Relaxed structures: Na2AgTlF6

In Na2AgTlF6, one Tl atom in 4 was replaced by In, Sn or Pb. All runs used one cell of 40 atoms, in which the atoms and the lattice relaxed.

Na2AgTlF6 (R3), relaxed in r2SCAN (our DFT code):
{"group": "R3", "cell": {"a": 5.827, "c": 15.248}, "sites": [["Ag", "3a", 0, 0, 0.2145], ["F", "9b", 0.0212, 0.7284, 0.605], ["F", "9b", 0.0276, 0.3445, 0.7651], ["Na", "3a", 0, 0, 0.001], ["Na", "3a", 0, 0, 0.4932], ["Tl", "3a", 0, 0, 0.7013]]}

Na2AgTlF6 (R3), relaxed in r2SCAN+rVV10 (our DFT code):
{"group": "R3", "cell": {"a": 5.807, "c": 14.975}, "sites": [["Ag", "3a", 0, 0, 0.2173], ["F", "9b", 0.0249, 0.7307, 0.6038], ["F", "9b", 0.0277, 0.347, 0.7653], ["Na", "3a", 0, 0, 0.001], ["Na", "3a", 0, 0, 0.4922], ["Tl", "3a", 0, 0, 0.7022]]}

Na2AgTlF6 (R3), relaxed in LDA (CP2K):
{"group": "R3", "cell": {"a": 5.733, "c": 14.919}, "sites": [["Ag", "3a", 0, 0, 0.7875], ["F", "9b", 0.011, 0.3123, 0.9], ["F", "9b", 0.0557, 0.6836, 0.0631], ["Na", "3a", 0, 0, 0.0005], ["Na", "3a", 0, 0, 0.5058], ["Tl", "3a", 0, 0, 0.2968]]}

In substituting for Tl in Na2AgTlF6 (R3), 1 in 4, relaxed in r2SCAN (our DFT code):
{"group": "R3", "cell": {"a": 11.618, "c": 15.232}, "sites": [["Ag", "3a", 0, 0, 0.786], ["Ag", "9b", 0.0013, 0.5005, 0.7853], ["F", "9b", 0.0081, 0.1418, 0.3923], ["F", "9b", 0.0114, 0.6473, 0.3954], ["F", "9b", 0.0114, 0.8494, 0.2372], ["F", "9b", 0.0147, 0.3425, 0.234], ["F", "9b", 0.0196, 0.1977, 0.7284], ["F", "9b", 0.1583, 0.6737, 0.2343], ["F", "9b", 0.1613, 0.1547, 0.902], ["F", "9b", 0.1776, 0.4799, 0.7281], ["In", "3a", 0, 0, 0.3024], ["Na", "3a", 0, 0, 0.5071], ["Na", "3a", 0, 0, 0.9989], ["Na", "9b", 0.0027, 0.5009, 0.9985], ["Na", "9b", 0.1679, 0.8312, 0.8408], ["Tl", "9b", 0.0005, 0.5006, 0.2987]]}

In substituting for Tl in Na2AgTlF6 (R3), 1 in 4, relaxed in PBEsol (our DFT code):
{"group": "R3", "cell": {"a": 11.65, "c": 15.368}, "sites": [["Ag", "3a", 0, 0, 0.7896], ["Ag", "9b", 0.0003, 0.5, 0.7886], ["F", "9b", 0.0046, 0.1407, 0.3915], ["F", "9b", 0.0054, 0.645, 0.3946], ["F", "9b", 0.0127, 0.851, 0.2368], ["F", "9b", 0.0175, 0.345, 0.2327], ["F", "9b", 0.0209, 0.1936, 0.7273], ["F", "9b", 0.1555, 0.6733, 0.2331], ["F", "9b", 0.1613, 0.152, 0.9007], ["F", "9b", 0.1715, 0.4783, 0.7272], ["In", "3a", 0, 0, 0.3025], ["Na", "3a", 0, 0, 0.0009], ["Na", "3a", 0, 0, 0.5076], ["Na", "9b", 0.0023, 0.5013, 0.0002], ["Na", "9b", 0.1681, 0.8313, 0.8413], ["Tl", "9b", 0.0004, 0.5002, 0.2991]]}

In substituting for Tl in Na2AgTlF6 (R3), 1 in 4, relaxed in r2SCAN+rVV10 (our DFT code):
{"group": "R3", "cell": {"a": 11.58, "c": 14.972}, "sites": [["Ag", "3a", 0, 0, 0.7834], ["Ag", "9b", 0.0017, 0.5008, 0.7826], ["F", "9b", 0.0095, 0.1425, 0.3936], ["F", "9b", 0.0117, 0.8486, 0.2368], ["F", "9b", 0.0134, 0.6481, 0.3966], ["F", "9b", 0.0148, 0.3416, 0.2337], ["F", "9b", 0.0189, 0.1988, 0.7294], ["F", "9b", 0.1593, 0.675, 0.234], ["F", "9b", 0.1601, 0.1548, 0.9019], ["F", "9b", 0.1795, 0.4805, 0.7291], ["In", "3a", 0, 0, 0.3019], ["Na", "3a", 0, 0, 0.5084], ["Na", "3a", 0, 0, 0.9988], ["Na", "9b", 0.0027, 0.5008, 0.9985], ["Na", "9b", 0.1679, 0.8312, 0.8417], ["Tl", "9b", 0.0005, 0.5007, 0.2978]]}

In substituting for Tl in Na2AgTlF6 (R3), 1 in 4, relaxed in LDA (CP2K):
{"group": "R3", "cell": {"a": 11.454, "c": 14.829}, "sites": [["Ag", "3a", 0, 0, 0.7877], ["Ag", "9b", 0.0014, 0.5007, 0.7859], ["F", "9b", 0.0075, 0.143, 0.3933], ["F", "9b", 0.0094, 0.6478, 0.3973], ["F", "9b", 0.0132, 0.8475, 0.236], ["F", "9b", 0.0184, 0.3411, 0.2317], ["F", "9b", 0.0191, 0.1948, 0.7303], ["F", "9b", 0.1562, 0.1521, 0.9004], ["F", "9b", 0.16, 0.6782, 0.2316], ["F", "9b", 0.1756, 0.4806, 0.7297], ["In", "3a", 0, 0, 0.3009], ["Na", "3a", 0, 0, 0.0005], ["Na", "3a", 0, 0, 0.5064], ["Na", "9b", 0.0009, 0.5004, 0], ["Na", "9b", 0.1684, 0.8316, 0.8417], ["Tl", "9b", 0.0005, 0.5006, 0.2967]]}

Sn substituting for Tl in Na2AgTlF6 (R3), 1 in 4, relaxed in r2SCAN (our DFT code):
{"group": "R3", "cell": {"a": 11.675, "c": 15.23}, "sites": [["Ag", "3a", 0, 0, 0.7875], ["Ag", "9b", 0.0051, 0.5041, 0.7859], ["F", "9b", 0.0023, 0.8464, 0.9028], ["F", "9b", 0.0073, 0.6463, 0.3947], ["F", "9b", 0.0164, 0.1406, 0.3914], ["F", "9b", 0.0203, 0.3374, 0.2321], ["F", "9b", 0.0225, 0.1967, 0.7262], ["F", "9b", 0.1458, 0.1435, 0.2431], ["F", "9b", 0.1556, 0.6777, 0.2297], ["F", "9b", 0.1759, 0.481, 0.7301], ["Na", "3a", 0, 0, 0.0006], ["Na", "3a", 0, 0, 0.5208], ["Na", "9b", 0, 0.4978, 0.5035], ["Na", "9b", 0.1685, 0.8285, 0.3332], ["Sn", "3a", 0, 0, 0.3095], ["Tl", "9b", 0.1675, 0.3378, 0.6276]]}

Sn substituting for Tl in Na2AgTlF6 (R3), 1 in 4, relaxed in PBEsol (our DFT code):
{"group": "R3", "cell": {"a": 11.7, "c": 15.43}, "sites": [["Ag", "3a", 0, 0, 0.7907], ["Ag", "9b", 0.0039, 0.5039, 0.7905], ["F", "9b", 0.0004, 0.6436, 0.3943], ["F", "9b", 0.0155, 0.1409, 0.3906], ["F", "9b", 0.024, 0.1922, 0.7252], ["F", "9b", 0.0241, 0.3414, 0.2301], ["F", "9b", 0.1457, 0.1429, 0.243], ["F", "9b", 0.1535, 0.6776, 0.2291], ["F", "9b", 0.1547, 0.1525, 0.9001], ["F", "9b", 0.1684, 0.4799, 0.7285], ["Na", "3a", 0, 0, 0.0015], ["Na", "3a", 0, 0, 0.5216], ["Na", "9b", 0.001, 0.4971, 0.5032], ["Na", "9b", 0.1683, 0.8266, 0.3353], ["Sn", "3a", 0, 0, 0.3098], ["Tl", "9b", 0.1673, 0.3376, 0.6286]]}

Sn substituting for Tl in Na2AgTlF6 (R3), 1 in 4, relaxed in r2SCAN+rVV10 (our DFT code):
{"group": "R3", "cell": {"a": 11.633, "c": 14.943}, "sites": [["Ag", "3a", 0, 0, 0.7853], ["Ag", "9b", 0.0062, 0.5044, 0.7828], ["F", "9b", 0.0048, 0.8482, 0.9034], ["F", "9b", 0.0095, 0.6472, 0.3953], ["F", "9b", 0.0171, 0.1411, 0.3937], ["F", "9b", 0.0194, 0.3353, 0.2321], ["F", "9b", 0.0218, 0.1977, 0.7267], ["F", "9b", 0.1462, 0.1447, 0.2431], ["F", "9b", 0.1558, 0.6788, 0.2288], ["F", "9b", 0.1787, 0.4816, 0.7311], ["Na", "3a", 0, 0, 0.001], ["Na", "3a", 0, 0, 0.5229], ["Na", "9b", 0.1658, 0.3341, 0.8376], ["Na", "9b", 0.1681, 0.8293, 0.333], ["Sn", "3a", 0, 0, 0.31], ["Tl", "9b", 0.1675, 0.338, 0.6259]]}

Sn substituting for Tl in Na2AgTlF6 (R3), 1 in 4, relaxed in LDA (CP2K):
{"group": "R3", "cell": {"a": 11.488, "c": 14.89}, "sites": [["Ag", "3a", 0, 0, 0.7898], ["Ag", "9b", 0.0058, 0.5056, 0.788], ["F", "9b", 0.0051, 0.6458, 0.396], ["F", "9b", 0.0062, 0.8525, 0.9027], ["F", "9b", 0.0157, 0.1417, 0.3925], ["F", "9b", 0.0208, 0.1923, 0.7266], ["F", "9b", 0.0234, 0.3351, 0.2295], ["F", "9b", 0.1473, 0.1451, 0.2422], ["F", "9b", 0.1551, 0.6804, 0.2263], ["F", "9b", 0.1732, 0.482, 0.732], ["Na", "3a", 0, 0, 0.004], ["Na", "3a", 0, 0, 0.5211], ["Na", "9b", 0.0008, 0.4982, 0.5034], ["Na", "9b", 0.1666, 0.8274, 0.3335], ["Sn", "3a", 0, 0, 0.3091], ["Tl", "9b", 0.1667, 0.3387, 0.6256]]}

Pb substituting for Tl in Na2AgTlF6 (R3), 1 in 4, spin-polarized, relaxed in r2SCAN (our DFT code):
{"group": "R3", "cell": {"a": 11.694, "c": 15.144}, "sites": [["Ag", "3a", 0, 0, 0.7843], ["Ag", "9b", 0.1697, 0.8275, 0.124], ["F", "9b", 0.0007, 0.831, 0.5698], ["F", "9b", 0.0118, 0.6485, 0.396], ["F", "9b", 0.0137, 0.343, 0.2355], ["F", "9b", 0.0207, 0.1986, 0.7316], ["F", "9b", 0.0269, 0.8191, 0.2268], ["F", "9b", 0.1486, 0.0076, 0.3875], ["F", "9b", 0.1602, 0.1479, 0.9033], ["F", "9b", 0.1743, 0.4788, 0.7322], ["Na", "3a", 0, 0, 0.0019], ["Na", "3a", 0, 0, 0.4971], ["Na", "9b", 0.0003, 0.4978, 0.0025], ["Na", "9b", 0.0063, 0.5042, 0.5097], ["Pb", "3a", 0, 0, 0.2759], ["Tl", "9b", 0, 0.5004, 0.3013]]}

Pb substituting for Tl in Na2AgTlF6 (R3), 1 in 4, spin-polarized, relaxed in PBEsol (our DFT code):
{"group": "R3", "cell": {"a": 11.701, "c": 15.412}, "sites": [["Ag", "3a", 0, 0, 0.7897], ["Ag", "9b", 0.1701, 0.8295, 0.1269], ["F", "9b", 0.006, 0.6474, 0.3936], ["F", "9b", 0.014, 0.3433, 0.2354], ["F", "9b", 0.0224, 0.194, 0.7298], ["F", "9b", 0.029, 0.8285, 0.2244], ["F", "9b", 0.1519, 0.0093, 0.3915], ["F", "9b", 0.1599, 0.6672, 0.2354], ["F", "9b", 0.1606, 0.1469, 0.9015], ["F", "9b", 0.1703, 0.4773, 0.73], ["Na", "3a", 0, 0, 0.0026], ["Na", "3a", 0, 0, 0.5014], ["Na", "9b", 0.0051, 0.5043, 0.508], ["Na", "9b", 0.1645, 0.3335, 0.3362], ["Pb", "3a", 0, 0, 0.2844], ["Tl", "9b", 0.1666, 0.8331, 0.6346]]}

Pb substituting for Tl in Na2AgTlF6 (R3), 1 in 4, spin-polarized, relaxed in r2SCAN+rVV10 (our DFT code):
{"group": "R3", "cell": {"a": 11.66, "c": 14.815}, "sites": [["Ag", "3a", 0, 0, 0.7807], ["Ag", "9b", 0.1691, 0.8266, 0.1218], ["F", "9b", 0.0151, 0.65, 0.3984], ["F", "9b", 0.0154, 0.3444, 0.2346], ["F", "9b", 0.0198, 0.1999, 0.7337], ["F", "9b", 0.0262, 0.8149, 0.2279], ["F", "9b", 0.1485, 0.0095, 0.3833], ["F", "9b", 0.159, 0.1474, 0.9038], ["F", "9b", 0.1667, 0.667, 0.2366], ["F", "9b", 0.1762, 0.4795, 0.7345], ["Na", "3a", 0, 0, 0.0023], ["Na", "3a", 0, 0, 0.4941], ["Na", "9b", 0.0007, 0.4972, 0.0035], ["Na", "9b", 0.0069, 0.5034, 0.5125], ["Pb", "3a", 0, 0, 0.2682], ["Tl", "9b", 0.0007, 0.5016, 0.301]]}

Pb substituting for Tl in Na2AgTlF6 (R3), 1 in 4, spin-polarized, relaxed in LDA (CP2K):
{"group": "R3", "cell": {"a": 11.507, "c": 14.785}, "sites": [["Ag", "3a", 0, 0, 0.7872], ["Ag", "9b", 0.1704, 0.8282, 0.1241], ["F", "9b", 0.0099, 0.6499, 0.3975], ["F", "9b", 0.0159, 0.341, 0.2334], ["F", "9b", 0.0193, 0.1954, 0.7333], ["F", "9b", 0.0268, 0.8206, 0.2271], ["F", "9b", 0.1483, 0.0077, 0.3864], ["F", "9b", 0.1559, 0.1454, 0.9015], ["F", "9b", 0.1667, 0.6718, 0.2349], ["F", "9b", 0.1726, 0.4793, 0.734], ["Na", "3a", 0, 0, 0.0044], ["Na", "3a", 0, 0, 0.4958], ["Na", "9b", 0.0012, 0.4982, 0.0034], ["Na", "9b", 0.0051, 0.5047, 0.5103], ["Pb", "3a", 0, 0, 0.2752], ["Tl", "9b", 0.0007, 0.5009, 0.2998]]}
